Relaxed structures: Ba2HoTaO6

Films of Ba2HoTaO6 with (110) faces were cut to different thicknesses. Each has the bulk's composition, and bare surfaces. The in-plane lattice was held at the bulk's, and all atoms relaxed.

Ba2HoTaO6 (Fm-3m), spin-polarized, relaxed in PBEsol:
{"group": "Fm-3m", "cell": {"a": 8.401}, "sites": [["Ba", "8c", 0.25, 0.25, 0.25], ["Ho", "4a", 0, 0, 0], ["O", "24e", 0, 0, 0.2633], ["Ta", "4b", 0, 0, 0.5]]}

Ba2HoTaO6 (Fm-3m), spin-polarized, relaxed in r2SCAN:
{"group": "Fm-3m", "cell": {"a": 8.448}, "sites": [["Ba", "8c", 0.25, 0.25, 0.25], ["Ho", "4a", 0, 0, 0], ["O", "24e", 0, 0, 0.264], ["Ta", "4b", 0, 0, 0.5]]}

The (110) surface of Ba2HoTaO6 (Fm-3m), 5.9 Å film, spin-polarized, relaxed in PBEsol:
20
Lattice="5.9403 0 0 0 8.4008 0 0 0 18.7828" pbc="T T F"
O 1.443 0 6.861
O 4.497 0 6.861
Ta 2.97 0 7.898
Ho 2.97 4.2 7.895
Ba 0 1.856 8.002
Ba 0 6.545 8.002
O 2.97 2.025 8.055
O 2.97 6.376 8.055
O 1.366 4.2 9.164
O 4.575 4.2 9.164
O 1.604 0 9.619
O 4.336 0 9.619
O 0 2.176 10.728
O 0 6.225 10.728
Ba 2.97 2.345 10.78
Ba 2.97 6.056 10.78
Ho 0 0 10.888
Ta 0 4.2 10.885
O 1.527 4.2 11.922
O 4.414 4.2 11.922

The (110) surface of Ba2HoTaO6 (Fm-3m), 5.9 Å film, spin-polarized, relaxed in r2SCAN:
20
Lattice="5.974 0 0 0 8.4486 0 0 0 18.7828" pbc="T T F"
O 1.468 0 6.833
O 4.506 0 6.833
Ta 2.987 0 7.872
Ho 2.987 4.224 7.91
Ba 0 1.876 7.976
O 2.987 2.031 8.031
O 2.987 6.417 8.031
Ba 0 6.573 7.976
O 1.376 4.224 9.178
O 4.598 4.224 9.178
O 1.611 0 9.605
O 4.363 0 9.605
O 0 2.193 10.752
Ba 2.987 2.348 10.807
Ba 2.987 6.1 10.807
O 0 6.256 10.752
Ho 0 0 10.873
Ta 0 4.224 10.911
O 1.519 4.224 11.95
O 4.455 4.224 11.95

The (110) surface of Ba2HoTaO6 (Fm-3m), 11.9 Å film, spin-polarized, relaxed in PBEsol:
40
Lattice="5.9403 0 0 0 8.4008 0 0 0 24.7231" pbc="T T F"
O 1.441 0 6.741
O 4.499 0 6.741
Ta 2.97 0 7.787
Ba 0 1.778 7.948
Ba 0 6.623 7.948
O 2.97 2.025 7.992
Ho 2.97 4.2 8.027
O 2.97 6.376 7.992
O 1.372 4.2 9.323
O 4.568 4.2 9.323
O 1.58 0 9.465
O 4.36 0 9.465
Ba 2.97 2.002 10.805
O 0 2.218 10.823
Ta 0 4.2 10.835
O 0 6.183 10.823
Ba 2.97 6.399 10.805
Ho 0 0 10.96
O 1.429 4.2 12.158
O 4.511 4.2 12.158
O 1.541 0 12.565
O 4.399 0 12.565
Ho 2.97 4.2 13.763
Ta 2.97 0 13.888
O 2.97 1.982 13.9
Ba 0 2.199 13.918
Ba 0 6.202 13.918
O 2.97 6.419 13.9
O 1.39 4.2 15.259
O 4.55 4.2 15.259
O 1.598 0 15.4
O 4.342 0 15.4
Ho 0 0 16.696
O 0 2.176 16.731
O 0 6.225 16.731
Ba 2.97 2.423 16.775
Ba 2.97 5.978 16.775
Ta 0 4.2 16.936
O 1.529 4.2 17.982
O 4.412 4.2 17.982
